Relaxed structures: In2O3

Films of In2O3 with (0001) faces were cut to different thicknesses. Each has the bulk's composition, and bare surfaces. The in-plane lattice was held at the bulk's, and all atoms relaxed.

The (0001) surface of In2O3 (R-3c), 14.6 Å film, relaxed in PBEsol (GPAW):
30
Lattice="5.5072 0 0 -2.7536 4.7694 0 0 0 26.8494" pbc="T T F"
O 3.652 0.183 7.329
O 1.086 1.515 7.329
O 3.523 3.071 7.329
In 0 3.18 7.269
In 0 0 8.265
In 2.754 1.59 8.723
O -0.834 1.451 9.764
O 1.914 3.321 9.764
O -1.079 4.766 9.764
In 0 3.18 10.704
In 0 0 11.318
O 0.801 1.756 12.225
O -1.633 3.197 12.225
O 0.832 4.585 12.225
In 2.754 1.59 13.046
In 0 3.18 13.803
O 1.922 0.184 14.625
O 4.387 1.572 14.625
O 1.952 3.013 14.625
In 0 0 15.531
In 2.754 1.59 16.145
O 3.833 0.003 17.086
O 0.84 1.448 17.086
O 3.588 3.318 17.086
In 0 3.18 18.126
In 0 0 18.585
O -0.769 1.698 19.521
O 1.668 3.254 19.521
O -0.898 4.587 19.521
In 2.754 1.59 19.581
